YFe2Sn2 (I4/mmm)

This crystal was modelled from YPd2Ge2 (I4/mmm) by replacing Ge by Sn, then replacing Pd by Fe.

Method
Structure relaxed by r2SCAN in the program VASP. Also run on that structure: v2-sregTM (VASP). Relaxed separately: PBEsol (VASP) and the machine-learned potential PET-OMat-S.

Computing times, on virtual CPUs of a shared Intel Xeon server
Method | k-points | One run
r2SCAN (VASP) | 8×8×8 | not given
PBEsol (VASP) | 8×8×8 | not given
r2SCAN+SOC (VASP) | 8×8×8 | not given
v2-sregTM (VASP) | 8×8×8 | not given
SCAN (VASP) | 8×8×8 | not given
PET-OMat-S | n/a | under 1 s on 1 CPU
PBEsol+DMFT (w2dynamics) | 10×10×10 | 7.1 min on 6 CPUs
One run is the wall time to compute the 5-atom cell from scratch, at fixed geometry with those k-points, plus any analysis of its bands, orbitals and charges, which differs between methods. DMFT's k-points and times are for primitive cells, which can have fewer atoms, and one run covers its bands and all the iterations of its loop.

A machine-learned potential finds that this structure, once disturbed, distorts and gains at least 59 meV per atom. r2SCAN tends to overstate a metal's moments. v2-sregTM is a simplified and regularised form of Tao and Mo's meta-GGA. The density of states is a broadened average over interpolated bands, and can be 20% or more from the value at the Fermi level itself. Bulk YFe2Sn2 was computed with parallel spins. At its relaxed geometry under PBEsol, the lower of two antiparallel starts ends about 25 meV per magnetic atom higher, and no other order was tried.

Structure
The crystal is tetragonal, I4/mmm (No. 139), with a = 4.121 Å, c = 12.061 Å. Its sites are Sn 4e (0, 0, 0.3840); Y 2a (0, 0, 0); Fe 4d (0, 1/2, 1/4).

Properties
Formation energy (eV/atom): r2SCAN gives −0.176, PBEsol gives −0.166, PET-OMat-S gives −0.127
Spin moment per atom (μB): r2SCAN gives 1.11, PBEsol gives 0.98, v2-sregTM gives 1.05
Volume per atom (Å³): r2SCAN gives 20.48, PBEsol gives 19.54, PET-OMat-S gives 20.50
Density of states at E_F (states/eV per atom): r2SCAN gives 0.40, PBEsol gives 0.73, v2-sregTM gives 0.47

It has no band gap in r2SCAN, and the states at the Fermi level are mainly Fe d. Dynamical mean-field theory (PBEsol+DMFT in w2dynamics; U = 6.6 eV and J = 0.82 eV on Fe d) describes the paramagnet at 600 K. Such results depend on U and J. The paramagnet is a metal whose carriers scatter strongly off the large moments of Fe, so no mass enhancement is given. It has unscreened d moments of up to 2.2 μB.

Stability
At 0 K, PET-OMat-S finds it unstable, with imaginary vibration at the zone centre (down to 42i cm⁻¹).